Trigonal LiNGeO from first principles

LiNGeO was modelled from AgNCO (R-3) by replacing Ag by Li, then replacing C by Ge.

Method
VASP relaxed the cell in HSE06, with PBE PAW potentials (Li_sv, N, O, Ge_d), a 520 eV cutoff, Gaussian smearing of 0.02 eV, 25% exact exchange screened at 0.2 1/Å, and energies, forces and stresses corrected to twice the k-points along each axis by r2SCAN's change. A copy was also relaxed with r2SCAN (VASP) and the machine-learned potential MACE-MPA-0.

Computing times, on virtual CPUs of a shared Intel Xeon server
Method | k-points | One run
HSE06 (VASP) | 3×3×3 | 22 min on 16 CPUs
r2SCAN (VASP) | 5×5×5 | 4.3 min on 12 CPUs
mBJ (VASP) | 5×5×5 | 7 min on 6 CPUs
PBE0 (VASP) | 3×3×3 | 16 min on 16 CPUs
G0W0@PBEsol (VASP) | 2×2×2 | 18 min on 16 CPUs
evGW0@PBEsol (VASP) | 2×2×2 | 17 min on 16 CPUs
MACE-MPA-0 | n/a | under 1 s on 1 CPU
One run is the wall time to compute the 24-atom cell from scratch, at fixed geometry with those k-points, plus any analysis of its bands, orbitals and charges, which differs between methods. Semilocal runs correct the energies, forces and stresses of HSE06 (VASP) for a coarse k-mesh, and a single run's time leaves them out.

An atom moved by 1.4 Å as the cell relaxed, so its bonds may not be those that it was built with. The cell's proportions changed by 30% as it relaxed. The HSE06 k-mesh is coarse, which can put its gap about 0.05 eV off.

Structure
data_LiNGeO
_symmetry_space_group_name_H-M 'R-3'
_symmetry_Int_Tables_number 148
_cell_length_a 13.326
_cell_length_b 13.326
_cell_length_c 6.311
_cell_angle_alpha 90
_cell_angle_beta 90
_cell_angle_gamma 120
loop_
_atom_site_label
_atom_site_fract_x
_atom_site_fract_y
_atom_site_fract_z
Ge1 0.0375 0.1729 0.3401
N1 0.1468 0.1159 0.3403
O1 0.2354 0.1859 0.1879
Li1 0.2807 0.0805 0.0154

Properties
Method | Band gap (eV) | Formation energy (eV/atom) | Volume per atom (Å³) | Bulk modulus (GPa)
HSE06 | 2.53 | −0.422 | 13.48 | n/a
r2SCAN | 1.73 | −0.489 | 13.36 | n/a
MACE-MPA-0 | n/a | −0.504 | 13.26 | 49

In HSE06 the gap is indirect. The self-consistent evGW0@PBEsol in the program VASP gives a band gap of 2.55 eV. PBE0 typically makes a semiconductor's gap 0.5 eV too wide. The hybrid PBE0 in the program VASP disagrees on the band gap, giving 3.25 eV.

Stability
At 0 K, MACE-MPA-0 finds no imaginary vibration at the zone centre.